Relaxed structures: Ga2Al3As3Sb2

Films of Ga2Al3As3Sb2 with (100) faces were cut to different thicknesses. Each has the bulk's composition, and bare surfaces. Indices refer to the conventional cell of the ordered crystal (Imm2). On the tetragonal axes of the simpler crystal in which Al and Ga aren't told apart, (100) is of the type {100}. The in-plane lattice was held at the bulk's, and all atoms relaxed.

Ga2Al3As3Sb2 (Imm2), relaxed in PBEsol:
{"group": "Imm2", "cell": {"a": 4.148, "b": 4.152, "c": 29.205}, "sites": [["Al", "2a", 0, 0, 0.3966], ["Al", "2a", 0, 0, 0.6004], ["Al", "2a", 0, 0, 0.9904], ["As", "2b", 0, 0.5, 0.2562], ["As", "2b", 0, 0.5, 0.4434], ["As", "2b", 0, 0.5, 0.85], ["Ga", "2a", 0, 0, 0.2094], ["Ga", "2a", 0, 0, 0.8031], ["Sb", "2b", 0, 0.5, 0.0454], ["Sb", "2b", 0, 0.5, 0.6552]]}

The (100) surface of Ga2Al3As3Sb2 (Imm2), 4.1 Å film, relaxed in HSE06:
20
Lattice="4.1605 0 0 0 29.3198 0 0 0 15.0742" pbc="T T F"
Sb 0 13.576 5.751
As 0 1.42 6.231
Sb 0 25.45 6.183
As 0 7.635 6.558
As 0 19.09 6.687
Al 2.08 2.443 7.058
Al 2.08 14.492 7.061
Ga 2.08 20.152 7.444
Ga 2.08 8.607 7.458
Al 2.08 26.405 7.459
Ga 0 5.492 7.63
Al 0 11.745 7.615
Ga 0 23.267 7.616
Al 0 17.103 8.016
Al 0 29.152 8.013
As 2.08 4.43 8.387
As 2.08 22.295 8.516
As 2.08 16.08 8.843
Sb 2.08 10.79 8.891
Sb 2.08 28.236 9.323

The (100) surface of Ga2Al3As3Sb2 (Imm2), 4.1 Å film, relaxed in PBEsol:
20
Lattice="4.1521 0 0 0 29.2047 0 0 0 15.0742" pbc="T T F"
Sb 0 13.729 5.778
As 0 1.41 6.035
Sb 0 25.454 6.238
As 0 18.869 6.634
As 0 7.549 6.751
Al 2.076 2.338 7.001
Al 2.076 14.464 7.217
Ga 2.076 19.961 7.344
Al 0 11.792 7.541
Ga 0 23.157 7.485
Al 2.076 26.394 7.533
Ga 2.076 8.554 7.589
Ga 0 5.359 7.73
Al 0 29.066 7.857
Al 0 16.94 8.073
As 2.076 22.151 8.324
As 2.076 4.267 8.44
Sb 2.076 10.852 8.836
As 2.076 16.012 9.039
Sb 2.076 28.331 9.296

The (100) surface of Ga2Al3As3Sb2 (Imm2), 4.1 Å film, relaxed in r2SCAN:
20
Lattice="4.159 0 0 0 29.2908 0 0 0 15.0742" pbc="T T F"
Sb 0 13.549 5.735
As 0 1.406 6.25
Sb 0 25.431 6.175
As 0 7.642 6.584
As 0 19.078 6.719
Al 2.08 2.436 7.049
Al 2.08 14.469 7.043
Ga 2.08 8.604 7.476
Ga 2.08 20.139 7.453
Al 2.08 26.379 7.459
Ga 0 5.493 7.621
Al 0 11.733 7.615
Ga 0 23.25 7.598
Al 0 17.081 8.025
Al 0 29.114 8.031
As 2.08 4.433 8.356
As 2.08 22.287 8.49
As 2.08 16.051 8.825
Sb 2.08 10.785 8.899
Sb 2.08 28.194 9.339

The (100) surface of Ga2Al3As3Sb2 (Imm2), 6.2 Å film, relaxed in HSE06:
30
Lattice="4.1605 0 0 0 29.3198 0 0 0 17.1483" pbc="T T F"
Sb 0 13.314 6.142
Sb 0 24.713 6.135
As 0 1.615 6.348
As 0 7.155 6.335
As 0 19.046 6.355
Al 2.08 26.11 6.849
Al 2.08 2.779 6.94
Ga 2.08 8.379 6.88
Al 2.08 14.665 6.928
Ga 2.08 20.236 6.949
Al 0 0.48 8.574
As 2.08 4.609 8.574
Ga 0 6.037 8.574
Sb 2.08 10.431 8.574
Al 0 12.1 8.574
As 2.08 16.482 8.574
Al 0 17.898 8.574
As 2.08 22.088 8.574
Ga 0 23.526 8.574
Sb 2.08 28.131 8.574
Al 2.08 2.779 10.208
Al 2.08 14.665 10.22
Ga 2.08 20.236 10.2
Ga 2.08 8.379 10.268
Al 2.08 26.11 10.299
As 0 1.615 10.801
As 0 7.155 10.813
As 0 19.046 10.793
Sb 0 13.314 11.006
Sb 0 24.713 11.013

The (100) surface of Ga2Al3As3Sb2 (Imm2), 6.2 Å film, relaxed in PBEsol:
30
Lattice="4.1521 0 0 0 29.2047 0 0 0 17.1483" pbc="T T F"
Sb 0 13.251 6.13
Sb 0 24.592 6.136
As 0 1.604 6.333
As 0 7.119 6.334
As 0 18.968 6.344
Ga 2.076 8.337 6.901
Al 2.076 14.598 6.949
Al 2.076 25.989 6.879
Al 2.076 2.767 6.957
Ga 2.076 20.147 6.966
Al 0 0.512 8.574
As 2.076 4.615 8.574
Ga 0 6.04 8.574
Sb 2.076 10.399 8.574
Al 0 12.08 8.574
As 2.076 16.435 8.574
Al 0 17.856 8.574
As 2.076 22.006 8.574
Ga 0 23.443 8.574
Sb 2.076 28.037 8.574
Al 2.076 2.767 10.191
Ga 2.076 8.337 10.248
Al 2.076 14.598 10.199
Ga 2.076 20.147 10.182
Al 2.076 25.989 10.27
As 0 1.604 10.815
As 0 7.119 10.815
As 0 18.968 10.804
Sb 0 13.251 11.018
Sb 0 24.592 11.012

The (100) surface of Ga2Al3As3Sb2 (Imm2), 6.2 Å film, relaxed in r2SCAN:
30
Lattice="4.159 0 0 0 29.2908 0 0 0 17.1483" pbc="T T F"
Sb 0 13.306 6.137
Sb 0 24.676 6.133
As 0 1.622 6.35
As 0 7.142 6.34
As 0 19.035 6.358
Al 2.08 26.078 6.842
Al 2.08 2.785 6.933
Ga 2.08 8.361 6.882
Al 2.08 14.659 6.922
Ga 2.08 20.217 6.95
Al 0 0.484 8.574
As 2.08 4.607 8.574
Ga 0 6.032 8.574
Sb 2.08 10.414 8.574
Al 0 12.085 8.574
As 2.08 16.468 8.574
Al 0 17.883 8.574
As 2.08 22.063 8.574
Ga 0 23.497 8.574
Sb 2.08 28.099 8.574
Al 2.08 2.785 10.216
Al 2.08 14.659 10.227
Ga 2.08 20.217 10.198
Ga 2.08 8.361 10.266
Al 2.08 26.078 10.306
As 0 1.622 10.799
As 0 7.142 10.808
As 0 19.035 10.791
Sb 0 13.306 11.011
Sb 0 24.676 11.015

The (100) surface of Ga2Al3As3Sb2 (Imm2), 8.3 Å film, relaxed in HSE06:
40
Lattice="4.1605 0 0 0 29.3198 0 0 0 19.2225" pbc="T T F"
Sb 0 13.401 6.077
Sb 0 24.662 6.118
As 0 1.635 6.292
As 0 7.1 6.28
As 0 19.044 6.434
Ga 2.08 8.287 6.897
Al 2.08 26.002 6.946
Al 2.08 2.73 7.013
Al 2.08 14.613 7.085
Ga 2.08 20.175 7.142
Al 0 11.968 8.334
Al 0 0.367 8.396
Ga 0 5.942 8.461
Sb 2.08 10.343 8.524
Al 0 17.789 8.549
Ga 0 23.435 8.498
As 2.08 4.548 8.615
Sb 2.08 28.058 8.591
As 2.08 16.402 8.729
As 2.08 22.038 8.705
As 0 1.742 10.494
As 0 7.378 10.517
Sb 0 13.398 10.631
As 0 19.208 10.607
Al 2.08 3.129 10.673
Ga 2.08 8.775 10.725
Sb 0 25.003 10.698
Al 2.08 15.027 10.827
Ga 2.08 20.602 10.762
Al 2.08 26.628 10.889
Ga 0 5.515 12.081
Al 0 29.273 12.138
Al 0 17.39 12.209
Al 0 11.342 12.276
Ga 0 22.946 12.326
As 2.08 4.384 12.788
As 2.08 16.295 12.931
As 2.08 21.76 12.943
Sb 2.08 10.002 13.105
Sb 2.08 28.061 13.146

The (100) surface of Ga2Al3As3Sb2 (Imm2), 8.3 Å film, relaxed in PBEsol:
40
Lattice="4.1521 0 0 0 29.2047 0 0 0 19.2225" pbc="T T F"
Sb 0 13.325 6.07
Sb 0 24.558 6.108
As 0 1.645 6.281
As 0 7.056 6.316
As 0 18.967 6.406
Ga 2.076 8.234 6.948
Al 2.076 2.726 7.045
Al 2.076 25.887 6.974
Al 2.076 14.52 7.118
Ga 2.076 20.084 7.139
Al 0 11.931 8.345
Al 0 0.393 8.392
Ga 0 5.928 8.501
Al 0 17.726 8.527
Ga 0 23.347 8.482
As 2.076 4.545 8.648
Sb 2.076 10.302 8.551
Sb 2.076 27.966 8.591
As 2.076 16.345 8.724
As 2.076 21.959 8.68
As 0 1.743 10.498
As 0 7.356 10.543
Sb 0 13.364 10.631
As 0 19.148 10.574
Al 2.076 3.124 10.695
Ga 2.076 8.745 10.741
Ga 2.076 20.53 10.722
Sb 0 24.904 10.672
Al 2.076 14.996 10.831
Al 2.076 26.533 10.878
Ga 0 5.482 12.084
Al 0 29.122 12.104
Al 0 11.285 12.248
Al 0 17.328 12.177
Ga 0 22.837 12.274
As 2.076 4.365 12.817
As 2.076 16.248 12.941
As 2.076 21.659 12.907
Sb 2.076 9.955 13.115
Sb 2.076 27.927 13.153

The (100) surface of Ga2Al3As3Sb2 (Imm2), 8.3 Å film, relaxed in r2SCAN:
40
Lattice="4.159 0 0 0 29.2908 0 0 0 19.2225" pbc="T T F"
Sb 0 13.38 6.078
Sb 0 24.624 6.114
As 0 1.654 6.301
As 0 7.079 6.304
As 0 19.031 6.431
Ga 2.08 8.262 6.907
Al 2.08 25.976 6.924
Al 2.08 2.749 7.006
Al 2.08 14.604 7.069
Ga 2.08 20.158 7.129
Al 0 11.955 8.346
Al 0 0.376 8.398
Ga 0 5.935 8.485
Sb 2.08 10.324 8.523
Al 0 17.771 8.542
Ga 0 23.407 8.498
As 2.08 4.547 8.626
Sb 2.08 28.031 8.572
As 2.08 16.385 8.716
As 2.08 22.015 8.689
As 0 1.74 10.506
As 0 7.369 10.533
As 0 19.192 10.596
Al 2.08 3.125 10.681
Ga 2.08 8.762 10.725
Sb 0 13.385 10.65
Ga 2.08 20.58 10.738
Sb 0 24.969 10.7
Al 2.08 15.021 10.825
Al 2.08 26.601 10.877
Ga 0 5.513 12.094
Al 0 17.395 12.217
Al 0 29.25 12.154
Al 0 11.331 12.298
Ga 0 22.908 12.315
As 2.08 4.386 12.792
As 2.08 16.3 12.921
As 2.08 21.724 12.919
Sb 2.08 9.978 13.108
Sb 2.08 28.025 13.145
